Relaxed structures: Hf2CoNiSi2

In Hf2CoNiSi2, one Si atom in 8 (next to 3 Co and 1 Ni) was replaced by Ge or Sb. All runs used one cell of 24 atoms, in which the atoms and the lattice relaxed.

Hf2CoNiSi2 (R3m), spin-polarized, relaxed in r2SCAN:
{"group": "R3m", "cell": {"a": 4.077, "c": 19.91}, "sites": [["Co", "3a", 0, 0, 0.499], ["Hf", "3a", 0, 0, 0.126], ["Hf", "3a", 0, 0, 0.6245], ["Ni", "3a", 0, 0, 0.9997], ["Si", "3a", 0, 0, 0.3757], ["Si", "3a", 0, 0, 0.8751]]}

Ge substituting for Si (next to 3 Co and 1 Ni) in Hf2CoNiSi2 (R3m), 1 in 8, spin-polarized, relaxed in r2SCAN:
{"group": "R3m", "cell": {"a": 8.166, "c": 19.95}, "sites": [["Co", "3a", 0, 0, 0.5007], ["Co", "9b", 0.0041, 0.5021, 0.5014], ["Ge", "3a", 0, 0, 0.1253], ["Hf", "3a", 0, 0, 0.3757], ["Hf", "3a", 0, 0, 0.8743], ["Hf", "9b", 0.0009, 0.5005, 0.3752], ["Hf", "9b", 0.1682, 0.3364, 0.2076], ["Ni", "3a", 0, 0, 0.999], ["Ni", "9b", 0.1668, 0.3336, 0.3336], ["Si", "3a", 0, 0, 0.6245], ["Si", "9b", 0.1671, 0.3342, 0.9576], ["Si", "9b", 0.1671, 0.3343, 0.4581]]}

Ge substituting for Si (next to 3 Co and 1 Ni) in Hf2CoNiSi2 (R3m), 1 in 8, spin-polarized, relaxed in PBEsol:
{"group": "R3m", "cell": {"a": 8.122, "c": 19.858}, "sites": [["Co", "3a", 0, 0, 0.5003], ["Co", "9b", 0.0036, 0.5018, 0.5009], ["Ge", "3a", 0, 0, 0.1252], ["Hf", "3a", 0, 0, 0.3754], ["Hf", "3a", 0, 0, 0.8741], ["Hf", "9b", 0.0011, 0.5005, 0.3752], ["Hf", "9b", 0.1673, 0.3347, 0.2078], ["Ni", "3a", 0, 0, 0.9991], ["Ni", "9b", 0.1667, 0.3334, 0.3336], ["Si", "3a", 0, 0, 0.6244], ["Si", "9b", 0.1667, 0.3334, 0.9578], ["Si", "9b", 0.1668, 0.3335, 0.4586]]}

Sb substituting for Si (next to 3 Co and 1 Ni) in Hf2CoNiSi2 (R3m), 1 in 8, spin-polarized, relaxed in r2SCAN:
{"group": "R3m", "cell": {"a": 8.206, "c": 20.05}, "sites": [["Co", "3a", 0, 0, 0.5002], ["Co", "9b", 0.0084, 0.5042, 0.5014], ["Hf", "3a", 0, 0, 0.3757], ["Hf", "3a", 0, 0, 0.8749], ["Hf", "9b", 0.0066, 0.5033, 0.3737], ["Hf", "9b", 0.1712, 0.3424, 0.209], ["Ni", "3a", 0, 0, 0.9983], ["Ni", "9b", 0, 0.5, 0.0003], ["Sb", "3a", 0, 0, 0.1259], ["Si", "3a", 0, 0, 0.6243], ["Si", "9b", 0.167, 0.3341, 0.9573], ["Si", "9b", 0.1679, 0.3359, 0.4586]]}

Sb substituting for Si (next to 3 Co and 1 Ni) in Hf2CoNiSi2 (R3m), 1 in 8, spin-polarized, relaxed in PBEsol:
{"group": "R3m", "cell": {"a": 8.161, "c": 19.965}, "sites": [["Co", "3a", 0, 0, 0.4993], ["Co", "9b", 0.0068, 0.5034, 0.5011], ["Hf", "3a", 0, 0, 0.3751], ["Hf", "3a", 0, 0, 0.8744], ["Hf", "9b", 0.0068, 0.5034, 0.3739], ["Hf", "9b", 0.1706, 0.3411, 0.2093], ["Ni", "3a", 0, 0, 0.9981], ["Ni", "9b", 0.0002, 0.5001, 0.0003], ["Sb", "3a", 0, 0, 0.1257], ["Si", "3a", 0, 0, 0.6244], ["Si", "9b", 0.0004, 0.5002, 0.624], ["Si", "9b", 0.1674, 0.3349, 0.4591]]}
